Relaxed structures: Ti35Sn

A second Sn atom was put on Ti sites at different distances from the first, in Sn-doped Ti. All runs used one cell of 36 atoms, in which the atoms and the lattice relaxed.

Ti35Sn (P6/mmm), relaxed in r2SCAN:
{"group": "P6/mmm", "cell": {"a": 9.159, "c": 8.456}, "sites": [["Sn", "1a", 0, 0, 0], ["Ti", "2d", "1/3", "2/3", 0.5], ["Ti", "2e", 0, 0, 0.3375], ["Ti", "3f", 0, 0.5, 0], ["Ti", "4h", "1/3", "2/3", 0.1674], ["Ti", "6i", 0, 0.5, 0.3326], ["Ti", "6m", 0.167, 0.334, 0.5], ["Ti", "12o", 0.168, 0.3361, 0.168]]}

Ti35Sn (P6/mmm), relaxed in PBEsol:
{"group": "P6/mmm", "cell": {"a": 9.058, "c": 8.377}, "sites": [["Sn", "1a", 0, 0, 0], ["Ti", "2d", "1/3", "2/3", 0.5], ["Ti", "2e", 0, 0, 0.3376], ["Ti", "3f", 0, 0.5, 0], ["Ti", "4h", "1/3", "2/3", 0.1672], ["Ti", "6i", 0, 0.5, 0.3326], ["Ti", "6m", 0.1669, 0.3338, 0.5], ["Ti", "12o", 0.168, 0.3359, 0.1684]]}

Ti17Sn (P6/mmm), close pair, relaxed in r2SCAN:
{"group": "P6/mmm", "cell": {"a": 9.17, "c": 8.475}, "sites": [["Sn", "2e", 0, 0, 0.3254], ["Ti", "1a", 0, 0, 0], ["Ti", "2d", "1/3", "2/3", 0.5], ["Ti", "3f", 0, 0.5, 0], ["Ti", "4h", "1/3", "2/3", 0.1661], ["Ti", "6i", 0, 0.5, 0.3346], ["Ti", "6m", 0.169, 0.3381, 0.5], ["Ti", "12o", 0.168, 0.336, 0.1652]]}

Ti17Sn (P6/mmm), close pair, relaxed in PBEsol:
{"group": "P6/mmm", "cell": {"a": 9.069, "c": 8.402}, "sites": [["Sn", "2e", 0, 0, 0.1745], ["Ti", "1b", 0, 0, 0.5], ["Ti", "2c", "1/3", "2/3", 0], ["Ti", "3g", 0, 0.5, 0.5], ["Ti", "4h", "1/3", "2/3", 0.3336], ["Ti", "6i", 0, 0.5, 0.1653], ["Ti", "6l", 0.1689, 0.3378, 0], ["Ti", "12o", 0.168, 0.3361, 0.3351]]}

Ti17Sn (Pmmm), middle pair, relaxed in r2SCAN:
{"group": "Pmmm", "cell": {"a": 4.581, "b": 7.958, "c": 8.45}, "sites": [["Sn", "1a", 0, 0, 0], ["Ti", "1f", 0.5, 0.5, 0], ["Ti", "2n", 0, 0.3333, 0.5], ["Ti", "2p", 0.5, 0.1675, 0.5], ["Ti", "2q", 0, 0, 0.3373], ["Ti", "2t", 0.5, 0.5, 0.3323], ["Ti", "4u", 0, 0.3356, 0.1687], ["Ti", "4v", 0.5, 0.1699, 0.1696]]}

Ti17Sn (Pmmm), middle pair, relaxed in PBEsol:
{"group": "Pmmm", "cell": {"a": 4.53, "b": 7.876, "c": 8.372}, "sites": [["Sn", "1a", 0, 0, 0], ["Ti", "1f", 0.5, 0.5, 0], ["Ti", "2n", 0, 0.3333, 0.5], ["Ti", "2p", 0.5, 0.1674, 0.5], ["Ti", "2q", 0, 0, 0.3374], ["Ti", "2t", 0.5, 0.5, 0.3323], ["Ti", "4u", 0, 0.3356, 0.1688], ["Ti", "4v", 0.5, 0.1696, 0.1702]]}

Ti17Sn (Cmme), far pair, relaxed in r2SCAN:
{"group": "Cmme", "cell": {"a": 9.177, "b": 15.919, "c": 8.441}, "sites": [["Sn", "4g", 0, 0.25, 0.6675], ["Ti", "4a", 0.25, 0, 0], ["Ti", "4g", 0, 0.25, 0.0054], ["Ti", "4g", 0, 0.25, 0.3296], ["Ti", "8k", 0.25, 0.1654, 0.5], ["Ti", "8l", 0.25, 0, 0.3339], ["Ti", "8m", 0, 0.0818, 0.8351], ["Ti", "8m", 0, 0.0819, 0.4994], ["Ti", "8m", 0, 0.0832, 0.1664], ["Ti", "16o", 0.2484, 0.1658, 0.1652]]}

Ti17Sn (Cmme), far pair, relaxed in PBEsol:
{"group": "Cmme", "cell": {"a": 9.077, "b": 15.752, "c": 8.363}, "sites": [["Sn", "4g", 0, 0.25, 0.6676], ["Ti", "4a", 0.25, 0, 0], ["Ti", "4g", 0, 0.25, 0.0056], ["Ti", "4g", 0, 0.25, 0.3295], ["Ti", "8k", 0.25, 0.1653, 0.5], ["Ti", "8l", 0.25, 0, 0.3339], ["Ti", "8m", 0, 0.0817, 0.8352], ["Ti", "8m", 0, 0.082, 0.4987], ["Ti", "8m", 0, 0.0832, 0.1665], ["Ti", "16o", 0.2485, 0.1658, 0.1648]]}
